Relaxed structures: WMoSe2Te2

The amount of Sb in WMoSe2Te2 was varied, by putting it in place of one Se atom (site 3 of 4) in cells of 48, 24 and 12 atoms. In each cell the atoms and the lattice relaxed.

WMoSe2Te2 (Pm), relaxed in PBE+D3(BJ):
{"group": "Pm", "cell": {"a": 6.108, "b": 3.361, "c": 13.327, "beta": 96.0}, "sites": [["Mo", "1a", 0.1719, 0, 0.0165], ["Mo", "1b", 0.3297, 0.5, 0.5055], ["Se", "1a", 0.5875, 0, 0.1041], ["Se", "1a", 0.8806, 0, 0.8671], ["Se", "1b", 0.0955, 0.5, 0.1489], ["Se", "1b", 0.9601, 0.5, 0.5971], ["Te", "1a", 0.0598, 0, 0.3812], ["Te", "1a", 0.4691, 0, 0.6565], ["Te", "1b", 0.385, 0.5, 0.8891], ["Te", "1b", 0.5585, 0.5, 0.3412], ["W", "1a", 0.7008, 0, 0.4931], ["W", "1b", 0.8017, 0.5, 0.9997]]}

WMoSe2Te2 (Pm), relaxed in r2SCAN+rVV10:
{"group": "Pm", "cell": {"a": 6.124, "b": 3.38, "c": 13.966, "beta": 95.59}, "sites": [["Mo", "1a", 0.1678, 0, 0.0158], ["Mo", "1b", 0.3328, 0.5, 0.5045], ["Se", "1a", 0.5854, 0, 0.1005], ["Se", "1a", 0.8756, 0, 0.8755], ["Se", "1b", 0.0947, 0.5, 0.1418], ["Se", "1b", 0.9587, 0.5, 0.591], ["Te", "1a", 0.064, 0, 0.386], ["Te", "1a", 0.4687, 0, 0.6482], ["Te", "1b", 0.3858, 0.5, 0.894], ["Te", "1b", 0.5643, 0.5, 0.3488], ["W", "1a", 0.7019, 0, 0.4926], ["W", "1b", 0.8003, 0.5, 0.0013]]}

Sb substituting for Se (site 3 of 4) in WMoSe2Te2 (Pm), 6.25% Sb, relaxed in PBE+D3(BJ):
48
Lattice="-6.1145 6.7517 0.0403 -6.1145 -6.7517 0.0403 5.1087 0 13.1009" pbc="T T T"
W -7.272 -1.675 0.061
W -7.272 1.675 0.061
Mo -5.029 0 0.247
Mo -5.045 -3.378 0.27
Mo -11.153 0 0.308
Mo -5.045 3.378 0.27
Se -2.607 -3.38 1.382
Se -8.717 0 1.442
Se -2.604 0 1.383
Se -2.607 3.38 1.382
Se -5.682 -5.063 2.021
Se -5.67 -1.68 2.015
Se -5.67 1.68 2.015
Se -5.682 5.063 2.021
Te -3.046 -5.064 4.484
Te -3.046 -1.688 4.487
Te -3.046 1.688 4.487
Te -3.046 5.064 4.484
Te -6.143 -3.371 5.048
Te -0.03 0 5.007
Te -6.143 3.371 5.048
Te -6.144 0 5.054
W -2.38 -3.376 6.492
W -8.496 0 6.535
W -2.376 0 6.494
W -2.38 3.376 6.492
Mo -4.661 -5.058 6.671
Mo -4.654 -1.684 6.679
Mo -4.654 1.684 6.679
Mo -4.661 5.058 6.671
Se -0.926 -1.69 7.846
Se -0.926 1.69 7.846
Se -7.042 -1.685 7.879
Se -7.042 1.685 7.879
Te 2.084 0 8.623
Te -3.998 -3.375 8.673
Te -3.994 0 8.678
Te -3.998 3.375 8.673
Sb -7.601 0 11.112
Se -1.512 -3.366 11.395
Se -1.521 0 11.385
Se -1.512 3.366 11.395
Te -4.587 -1.688 11.747
Te 1.564 -1.687 11.688
Te -4.587 1.688 11.747
Te 1.564 1.687 11.688
W -2.17 -5.072 13.143
W -2.17 5.072 13.143

Sb substituting for Se (site 3 of 4) in WMoSe2Te2 (Pm), 12.5% Sb, relaxed in PBE+D3(BJ):
24
Lattice="0 -6.7779 0 6.1232 -3.389 0.2883 -0.3017 3.389 12.9863" pbc="T T T"
W 5.158 -8.47 0.247
W 5.158 -5.086 0.247
Mo 1.248 -6.778 0.268
Mo 1.264 -3.389 0.253
Se 3.629 -6.778 1.518
Se 3.631 -3.389 1.505
Se 0.554 -5.08 1.987
Se 0.554 -1.698 1.987
Te 3.331 -5.086 4.579
Te 3.331 -1.692 4.579
Te 0.215 -3.389 4.994
Te 0.221 0 4.99
W 3.896 -6.778 6.618
W 3.9 -3.389 6.608
Mo 1.614 -5.079 6.686
Mo 1.614 -1.699 6.686
Se 5.286 -5.084 8.023
Se 5.286 -1.694 8.023
Te 2.186 -3.389 8.708
Te 2.161 0 8.71
Sb 5.556 -6.778 11.192
Se 5.573 -3.389 11.494
Te 2.548 -5.073 11.71
Te 2.548 -1.705 11.71

Sb substituting for Se (site 3 of 4) in WMoSe2Te2 (Pm), 25% Sb, relaxed in PBE+D3(BJ):
12
Lattice="0 -3.3795 0 -6.1484 0 -0.2415 0.4037 0 -12.9353" pbc="T T T"
W -0.612 -1.69 -12.959
Mo -4.516 0 -12.92
Se -2.111 0 -11.683
Se -5.209 -1.69 -11.19
Te -2.444 -1.69 -8.634
Te -5.563 0 -8.192
W -1.853 0 -6.607
Mo -4.148 -1.69 -6.509
Se -0.445 -1.69 -5.22
Te -3.556 0 -4.49
Sb -0.276 0 -2.09
Te -3.332 -1.69 -1.504

Sb substituting for Se (site 3 of 4) in WMoSe2Te2 (Pm), 25% Sb, relaxed in r2SCAN+rVV10:
12
Lattice="0 -3.387 0 -6.1526 0 -0.2314 0.4546 0 -13.6844" pbc="T T T"
W -0.587 -1.693 -13.634
Mo -4.487 0 -13.628
Se -2.064 0 -12.358
Se -5.147 -1.693 -11.892
Te -2.392 -1.693 -9.036
Te -5.523 0 -8.613
W -1.814 0 -7.016
Mo -4.096 -1.693 -6.924
Se -0.414 -1.693 -5.635
Te -3.518 0 -4.903
Sb -0.326 0 -2.028
Te -3.365 -1.693 -1.512
